Computed properties of La7O5F11 (C2)

This crystal was derived from Bi7O5F11 (C2) by replacing Bi by La.

How was it computed?
We optimised the atoms and lattice with plane-wave PBEsol in VASP, keeping the symmetry. We then ran the hybrid HSE06 (VASP) on the result. For comparison we relaxed it with the machine-learned potential SevenNet-l3i5.

Computing times, on virtual CPUs of a shared Intel Xeon server
Method | k-points | One run
PBEsol (VASP) | 5×5×3 | 5.9 min on 8 CPUs
r2SCAN (VASP) | 5×5×3 | 21 min on 8 CPUs
r2SCAN-L (VASP) | 5×5×3 | 46 min on 8 CPUs
HSE06 (VASP) | 3×3×2 | 16 min on 16 CPUs
SevenNet-l3i5 | n/a | 1.4 s on 1 CPU
One run is the wall time to compute the 23-atom cell from scratch, at fixed geometry with those k-points, plus any analysis of its bands, orbitals and charges, which differs between methods.

What does the calculation predict?
Method | Band gap (eV) | Formation energy (eV/atom) | Volume per atom (Å³) | Harmonic-mean electron mass (m_e)
PBEsol | 4.89 | −3.977 | 14.92 | 1.355
HSE06 | 6.79 | n/a | n/a | n/a
SevenNet-l3i5 | n/a | −3.975 | 15.71 | n/a

In PBEsol the gap is nearly direct; the valence edge is mainly O p; the conduction edge is mainly La f. r2SCAN in the program VASP disagrees on the harmonic-mean electron mass, giving 1.739 m_e. PBEsol in the program GPAW has no result, as it didn't converge within the allowed steps.

What is known of its stability?
At 0 K, SevenNet-l3i5 finds it unstable, with imaginary vibration at the zone centre (down to 31i cm⁻¹).

Where are the atoms?
data_La7O5F11
_symmetry_space_group_name_H-M 'C2'
_symmetry_Int_Tables_number 5
_cell_length_a 13.046
_cell_length_b 5.72
_cell_length_c 9.271
_cell_angle_alpha 90
_cell_angle_beta 97.17
_cell_angle_gamma 90
loop_
_atom_site_label
_atom_site_fract_x
_atom_site_fract_y
_atom_site_fract_z
O1 0 0.7864 0.5
O2 0.0597 0.7863 0.2074
O3 0.3477 0.2952 0.0646
F1 0 0.2963 0.5
F2 0.0739 0.3013 0.222
F3 0.1498 0.0035 0.6774
F4 0.3727 0.7988 0.0618
F5 0.3019 0.1275 0.5083
F6 0.2511 0.9513 0.2451
La1 0 0.0022 0
La2 0.426 0.0888 0.2864
La3 0.1273 0.0132 0.4145
La4 0.2106 0.5685 0.1273